Computed properties of C18H12BrN3O3 (P-1)

C18H12BrN3O3 was modelled from C18H12ClN3O3 (P-1) by replacing Cl by Br. The last HSE06+D3 run on this cell left a force of 0.07 eV/Å, so it isn't at rest in the electronic state that this run found.

Method
Structure relaxed by HSE06+D3 in the program VASP. Relaxed separately: r2SCAN+D3(BJ) (our DFT code).

Computing times, on virtual CPUs of a shared AMD EPYC server
Method | k-points | One run
HSE06+D3 (VASP) | 3×2×1 | not given
r2SCAN+D3(BJ) (our DFT code) | 4×3×1 | 74 s on 2 CPUs
DD-PBE0+SOC (our DFT code) | 2×2×1 | 3 min on 8 CPUs
One run is the wall time to compute the 74-atom cell from scratch, at fixed geometry with those k-points, plus any analysis of its bands, orbitals and charges, which differs between methods. One run of DD-PBE0+SOC (our DFT code) leaves out the run for its permittivity. Semilocal runs correct the energies, forces and stresses of HSE06+D3 (VASP) for a coarse k-mesh, and a single run's time leaves them out.

The formation energy's elemental references include the Br2 molecule and diamond-cubic C. HSE06+D3 (VASP): In tests on layered crystals, this functional mostly had a layer's own lattice within 1%, but put the layers 2 to 3% too far apart. The HSE06+D3 k-mesh is coarse, which can put its gap about 0.05 eV off.

Structure
The crystal is triclinic (P-1). Its primitive cell in extended XYZ format, in Å:
74
Lattice="5.6798 -0.0997 0.1178 0.663 7.6282 0.3011 2.271 4.0307 17.9683" pbc="T T T"
H 3.594 6.331 10.555
H 5.02 5.229 7.832
H 4.436 5.467 12.787
H 4.178 6.092 5.6
H 7.786 6.17 16.419
H 0.828 5.389 1.968
H 6.103 7.327 15.051
H 2.511 4.232 3.336
H 5.871 8.656 8.581
H 2.743 2.903 9.806
H 2.924 7.821 4.518
H 5.69 3.738 13.869
H 1.498 1.009 2.034
H 7.116 10.55 16.353
H 3.657 2.522 4.003
H 4.956 9.038 14.384
H 4.429 1.752 6.174
H 4.185 9.808 12.213
H 3.454 4.619 17.115
H 5.16 6.94 1.272
H 5.228 4.744 17.085
H 3.386 6.815 1.302
H 4.237 6.219 17.116
H 4.376 5.34 1.271
C 6.321 7.909 11.175
C 2.293 3.65 7.213
C 1.797 7.428 10.386
C 6.817 4.131 8.002
C 2.743 6.751 11.077
C 5.871 4.808 7.311
C 3.573 5.917 13.262
C 5.041 5.642 5.125
C 3.395 5.819 14.632
C 5.219 5.74 3.755
C 2.258 6.36 15.236
C 6.356 5.2 3.152
C 6.989 6.914 14.592
C 1.625 4.645 3.795
C 6.763 8.157 8.25
C 1.851 3.402 10.138
C 1.672 8.095 6.9
C 6.942 3.464 11.487
C 6.91 8.485 5.719
C 1.704 3.074 12.669
C 1.99 8.359 4.454
C 6.624 3.2 13.934
C 0.893 1.18 2.915
C 7.72 10.38 15.472
C 5.365 1.75 2.948
C 3.249 9.809 15.439
C 4.596 1.995 4.072
C 4.018 9.564 14.315
C 5.04 1.549 5.303
C 3.574 10.01 13.084
C 4.303 5.196 16.736
C 4.311 6.363 1.652
C 2.624 6.584 12.487
C 5.99 4.975 5.9
C 7.184 7.034 13.232
C 1.429 4.525 5.155
N 1.899 7.598 8.99
N 6.715 3.961 9.398
N 2.934 7.046 8.322
N 5.68 4.513 10.065
N 2.798 7.348 7.076
N 5.816 4.211 11.312
O 6.248 7.709 12.511
O 2.366 3.85 5.876
O 5.43 8.551 10.655
O 3.184 3.009 7.732
O 4.367 5.171 15.325
O 4.247 6.389 3.062
Br 4.736 2.365 1.27
Br 3.877 9.195 17.117

Properties
Property | Method and value
Band gap (eV) | HSE06+D3 gives 3.09, r2SCAN+D3(BJ) gives 2.32
Formation energy (eV/atom) | r2SCAN+D3(BJ) gives −0.131
Volume per atom (Å³) | HSE06+D3 gives 10.42, r2SCAN+D3(BJ) gives 10.08

In HSE06+D3 the gap is direct. The hybrid DD-PBE0+SOC in our DFT code disagrees on the band gap, giving 4.25 eV. VdW-DF2 in the program VASP has no result, as its relaxation didn't settle in 14 steps. r2SCAN+D3(BJ)-ATM in our DFT code has no result, as its relaxation didn't settle in 14 steps.